Crystal record: TaZr2W3C3 (P3m1)

This crystal was derived from TaNb2W3C3 (P3m1; itself made from Nb2C by substitution) by replacing Nb by Zr.

Method
Structure relaxed by r2SCAN in our DFT code. Relaxed separately: PBEsol (our DFT code).

Computing times, on virtual CPUs of a shared AMD EPYC server
Method | k-points | One run
r2SCAN (our DFT code) | 12×12×2 | 45 s on 1 CPU
PBEsol (our DFT code) | 12×12×2 | 29 s on 1 CPU
MGGAC (VASP) | 12×12×2 | not given
rSCAN (VASP) | 12×12×2 | not given
HSE06 (our DFT code) | 11×11×2 | 50 s on 4 CPUs
HSEsol (our DFT code) | 11×11×2 | 52 s on 4 CPUs
One run is the wall time to compute the 9-atom cell from scratch, at fixed geometry with those k-points, plus any analysis of its bands, orbitals and charges, which differs between methods.

The formation energy's elemental references include diamond-cubic C. The resistivity is only the part that phonons cause in a perfect, ordered crystal, by the Boltzmann equation with harmonic phonons and no thermal expansion. In tests, half of 74 compounds measured 1.1 to 2 times r2SCAN's value, or 1.2 to 2.1 times PBEsol's, in part from their defects. A quarter measured more, carbides often several times as much, and a few about a third less than was computed. Spin-orbit coupling is left out, and can matter with Ta or W: in tests with Ta, W, Re, Ir and Pt, leaving it out put the resistivity 4 to 36% low. The mean over directions is the inverse of the mean conductivity, and is near a polycrystal's value.

Structure
The crystal is trigonal (P3m1). Its primitive cell in POSCAR format:
TaZr2W3C3
1.0
3.1262 0 0
-1.5631 2.7074 0
0 0 14.8322
C Zr Ta W
3 2 1 3
Direct
0.3333 0.6667 0.0122
0.3333 0.6667 0.3183
0.3333 0.6667 0.671
0.6667 0.3333 0.4129
0 0 0.9181
0 0 0.5881
0 0 0.2414
0.6667 0.3333 0.0894
0.6667 0.3333 0.7487

Stability
At 0 K, r2SCAN finds no imaginary vibration in a supercell of 450 atoms.

Properties
Formation energy (eV/atom): r2SCAN gives −0.389, PBEsol gives −0.381
Volume per atom (Å³): r2SCAN gives 13.95, PBEsol gives 13.70
Resistivity from phonons at 300 K (mean over directions), in μΩ cm: r2SCAN gives 45.2, PBEsol gives 35.1
Bulk modulus (GPa): PBEsol gives 246

It has no band gap in r2SCAN, and the states at the Fermi level are mainly W d and Zr d. It has none in HSE06 or HSEsol either.